Relaxed structures: Ga4PAs2Sb

In Ga4PAs2Sb, one Sb atom in 6 (site 1 of 2) was replaced by Sn or Te. All runs used one cell of 48 atoms, in which the atoms and the lattice relaxed.

Ga4PAs2Sb (P3m1), relaxed in r2SCAN:
{"group": "P3m1", "cell": {"a": 4.04, "c": 26.674}, "sites": [["As", "1a", 0, 0, 0.48], ["As", "1a", 0, 0, 0.959], ["As", "1b", "1/3", "2/3", 0.0819], ["As", "1b", "1/3", "2/3", 0.6029], ["Ga", "1a", 0, 0, 0.1122], ["Ga", "1a", 0, 0, 0.3884], ["Ga", "1a", 0, 0, 0.6337], ["Ga", "1a", 0, 0, 0.8662], ["Ga", "1b", "1/3", "2/3", 0.2507], ["Ga", "1b", "1/3", "2/3", 0.5107], ["Ga", "1b", "1/3", "2/3", 0.7501], ["Ga", "1b", "1/3", "2/3", 0.9892], ["P", "1a", 0, 0, 0.7227], ["P", "1b", "1/3", "2/3", 0.8394], ["Sb", "1a", 0, 0, 0.2117], ["Sb", "1b", "1/3", "2/3", 0.3491]]}

Ga4PAs2Sb (P3m1), relaxed in PBEsol:
{"group": "P3m1", "cell": {"a": 4.03, "c": 26.622}, "sites": [["As", "1a", 0, 0, 0.4804], ["As", "1a", 0, 0, 0.9587], ["As", "1b", "1/3", "2/3", 0.0817], ["As", "1b", "1/3", "2/3", 0.6032], ["Ga", "1a", 0, 0, 0.1117], ["Ga", "1a", 0, 0, 0.3889], ["Ga", "1a", 0, 0, 0.6341], ["Ga", "1a", 0, 0, 0.8658], ["Ga", "1b", "1/3", "2/3", 0.2508], ["Ga", "1b", "1/3", "2/3", 0.511], ["Ga", "1b", "1/3", "2/3", 0.75], ["Ga", "1b", "1/3", "2/3", 0.9889], ["P", "1a", 0, 0, 0.723], ["P", "1b", "1/3", "2/3", 0.8394], ["Sb", "1a", 0, 0, 0.2113], ["Sb", "1b", "1/3", "2/3", 0.349]]}

Ga4PAs2Sb (P3m1), relaxed in HSE06:
{"group": "P3m1", "cell": {"a": 4.048, "c": 26.736}, "sites": [["As", "1a", 0, 0, 0.4795], ["As", "1a", 0, 0, 0.9594], ["As", "1b", "1/3", "2/3", 0.0825], ["As", "1b", "1/3", "2/3", 0.6024], ["Ga", "1a", 0, 0, 0.113], ["Ga", "1a", 0, 0, 0.3875], ["Ga", "1a", 0, 0, 0.6332], ["Ga", "1a", 0, 0, 0.8669], ["Ga", "1b", "1/3", "2/3", 0.2506], ["Ga", "1b", "1/3", "2/3", 0.5099], ["Ga", "1b", "1/3", "2/3", 0.7501], ["Ga", "1b", "1/3", "2/3", 0.9901], ["P", "1a", 0, 0, 0.7224], ["P", "1b", "1/3", "2/3", 0.8394], ["Sb", "1a", 0, 0, 0.2121], ["Sb", "1b", "1/3", "2/3", 0.349]]}

Sn substituting for Sb (site 1 of 2) in Ga4PAs2Sb (P3m1), 1 in 6, relaxed in r2SCAN:
{"group": "P31m", "cell": {"a": 6.973, "c": 26.798}, "sites": [["As", "1a", 0, 0, 0.4799], ["As", "1a", 0, 0, 0.9588], ["As", "2b", "1/3", "2/3", 0.4807], ["As", "2b", "1/3", "2/3", 0.9583], ["As", "3c", 0, 0.6669, 0.6029], ["As", "3c", 0, 0.6673, 0.0811], ["Ga", "1a", 0, 0, 0.1129], ["Ga", "1a", 0, 0, 0.3884], ["Ga", "1a", 0, 0, 0.6339], ["Ga", "1a", 0, 0, 0.8667], ["Ga", "2b", "1/3", "2/3", 0.1115], ["Ga", "2b", "1/3", "2/3", 0.3896], ["Ga", "2b", "1/3", "2/3", 0.6338], ["Ga", "2b", "1/3", "2/3", 0.8664], ["Ga", "3c", 0, 0.6658, 0.9892], ["Ga", "3c", 0, 0.6667, 0.7502], ["Ga", "3c", 0, 0.6673, 0.5111], ["Ga", "3c", 0, 0.6714, 0.2516], ["P", "1a", 0, 0, 0.7224], ["P", "2b", "1/3", "2/3", 0.7224], ["P", "3c", 0, 0.6668, 0.839], ["Sb", "2b", "1/3", "2/3", 0.2115], ["Sb", "3c", 0, 0.6647, 0.3492], ["Sn", "1a", 0, 0, 0.2101]]}

Sn substituting for Sb (site 1 of 2) in Ga4PAs2Sb (P3m1), 1 in 6, relaxed in PBEsol:
{"group": "P31m", "cell": {"a": 6.956, "c": 26.726}, "sites": [["As", "1a", 0, 0, 0.4804], ["As", "1a", 0, 0, 0.9583], ["As", "2b", "1/3", "2/3", 0.4814], ["As", "2b", "1/3", "2/3", 0.9577], ["As", "3c", 0, 0.6669, 0.6036], ["As", "3c", 0, 0.6672, 0.0806], ["Ga", "1a", 0, 0, 0.112], ["Ga", "1a", 0, 0, 0.389], ["Ga", "1a", 0, 0, 0.6346], ["Ga", "1a", 0, 0, 0.8659], ["Ga", "2b", "1/3", "2/3", 0.111], ["Ga", "2b", "1/3", "2/3", 0.3904], ["Ga", "2b", "1/3", "2/3", 0.6345], ["Ga", "2b", "1/3", "2/3", 0.8655], ["Ga", "3c", 0, 0.6657, 0.9884], ["Ga", "3c", 0, 0.6668, 0.7501], ["Ga", "3c", 0, 0.6675, 0.5119], ["Ga", "3c", 0, 0.672, 0.2514], ["P", "1a", 0, 0, 0.7231], ["P", "2b", "1/3", "2/3", 0.723], ["P", "3c", 0, 0.6669, 0.839], ["Sb", "2b", "1/3", "2/3", 0.211], ["Sb", "3c", 0, 0.6645, 0.3491], ["Sn", "1a", 0, 0, 0.2092]]}

Sn substituting for Sb (site 1 of 2) in Ga4PAs2Sb (P3m1), 1 in 6, relaxed in HSE06:
{"group": "P31m", "cell": {"a": 6.989, "c": 26.852}, "sites": [["As", "1a", 0, 0, 0.48], ["As", "1a", 0, 0, 0.9587], ["As", "2b", "1/3", "2/3", 0.4807], ["As", "2b", "1/3", "2/3", 0.9583], ["As", "3c", 0, 0.6669, 0.603], ["As", "3c", 0, 0.6671, 0.0811], ["Ga", "1a", 0, 0, 0.1126], ["Ga", "1a", 0, 0, 0.3884], ["Ga", "1a", 0, 0, 0.6339], ["Ga", "1a", 0, 0, 0.8666], ["Ga", "2b", "1/3", "2/3", 0.1114], ["Ga", "2b", "1/3", "2/3", 0.3895], ["Ga", "2b", "1/3", "2/3", 0.6338], ["Ga", "2b", "1/3", "2/3", 0.8662], ["Ga", "3c", 0, 0.6657, 0.989], ["Ga", "3c", 0, 0.6667, 0.7501], ["Ga", "3c", 0, 0.6673, 0.5111], ["Ga", "3c", 0, 0.6716, 0.2519], ["P", "1a", 0, 0, 0.7225], ["P", "2b", "1/3", "2/3", 0.7225], ["P", "3c", 0, 0.6668, 0.839], ["Sb", "2b", "1/3", "2/3", 0.2114], ["Sb", "3c", 0, 0.6647, 0.3494], ["Sn", "1a", 0, 0, 0.2098]]}

Te substituting for Sb (site 1 of 2) in Ga4PAs2Sb (P3m1), 1 in 6, relaxed in r2SCAN:
{"group": "P31m", "cell": {"a": 7.014, "c": 26.717}, "sites": [["As", "1a", 0, 0, 0.4816], ["As", "1a", 0, 0, 0.9586], ["As", "2b", "1/3", "2/3", 0.481], ["As", "2b", "1/3", "2/3", 0.9584], ["As", "3c", 0, 0.6637, 0.0813], ["As", "3c", 0, 0.6665, 0.6034], ["Ga", "1a", 0, 0, 0.1056], ["Ga", "1a", 0, 0, 0.3905], ["Ga", "1a", 0, 0, 0.6337], ["Ga", "1a", 0, 0, 0.8657], ["Ga", "2b", "1/3", "2/3", 0.1107], ["Ga", "2b", "1/3", "2/3", 0.3895], ["Ga", "2b", "1/3", "2/3", 0.6338], ["Ga", "2b", "1/3", "2/3", 0.8655], ["Ga", "3c", 0, 0.66, 0.2529], ["Ga", "3c", 0, 0.6661, 0.5114], ["Ga", "3c", 0, 0.6662, 0.988], ["Ga", "3c", 0, 0.6667, 0.7498], ["P", "1a", 0, 0, 0.7227], ["P", "2b", "1/3", "2/3", 0.7228], ["P", "3c", 0, 0.6667, 0.8391], ["Sb", "2b", "1/3", "2/3", 0.2108], ["Sb", "3c", 0, 0.6681, 0.3508], ["Te", "1a", 0, 0, 0.2104]]}

Te substituting for Sb (site 1 of 2) in Ga4PAs2Sb (P3m1), 1 in 6, relaxed in PBEsol:
{"group": "P31m", "cell": {"a": 6.996, "c": 26.637}, "sites": [["As", "1a", 0, 0, 0.482], ["As", "1a", 0, 0, 0.9585], ["As", "2b", "1/3", "2/3", 0.4811], ["As", "2b", "1/3", "2/3", 0.9583], ["As", "3c", 0, 0.6636, 0.0811], ["As", "3c", 0, 0.6664, 0.6037], ["Ga", "1a", 0, 0, 0.1056], ["Ga", "1a", 0, 0, 0.3907], ["Ga", "1a", 0, 0, 0.6339], ["Ga", "1a", 0, 0, 0.8654], ["Ga", "2b", "1/3", "2/3", 0.1106], ["Ga", "2b", "1/3", "2/3", 0.3895], ["Ga", "2b", "1/3", "2/3", 0.6341], ["Ga", "2b", "1/3", "2/3", 0.8653], ["Ga", "3c", 0, 0.6605, 0.2528], ["Ga", "3c", 0, 0.6659, 0.5116], ["Ga", "3c", 0, 0.6663, 0.9878], ["Ga", "3c", 0, 0.6667, 0.7498], ["P", "1a", 0, 0, 0.723], ["P", "2b", "1/3", "2/3", 0.7231], ["P", "3c", 0, 0.6667, 0.8392], ["Sb", "2b", "1/3", "2/3", 0.2105], ["Sb", "3c", 0, 0.6684, 0.3507], ["Te", "1a", 0, 0, 0.2099]]}

Te substituting for Sb (site 1 of 2) in Ga4PAs2Sb (P3m1), 1 in 6, relaxed in HSE06:
{"group": "P31m", "cell": {"a": 7.029, "c": 26.751}, "sites": [["As", "1a", 0, 0, 0.4816], ["As", "1a", 0, 0, 0.9587], ["As", "2b", "1/3", "2/3", 0.4809], ["As", "2b", "1/3", "2/3", 0.9584], ["As", "3c", 0, 0.6635, 0.0814], ["As", "3c", 0, 0.6665, 0.6035], ["Ga", "1a", 0, 0, 0.1055], ["Ga", "1a", 0, 0, 0.3903], ["Ga", "1a", 0, 0, 0.6338], ["Ga", "1a", 0, 0, 0.8655], ["Ga", "2b", "1/3", "2/3", 0.1107], ["Ga", "2b", "1/3", "2/3", 0.3894], ["Ga", "2b", "1/3", "2/3", 0.6339], ["Ga", "2b", "1/3", "2/3", 0.8654], ["Ga", "3c", 0, 0.6599, 0.2528], ["Ga", "3c", 0, 0.6661, 0.5114], ["Ga", "3c", 0, 0.6662, 0.988], ["Ga", "3c", 0, 0.6667, 0.7497], ["P", "1a", 0, 0, 0.7228], ["P", "2b", "1/3", "2/3", 0.7229], ["P", "3c", 0, 0.6667, 0.8391], ["Sb", "2b", "1/3", "2/3", 0.2108], ["Sb", "3c", 0, 0.6681, 0.3507], ["Te", "1a", 0, 0, 0.2106]]}
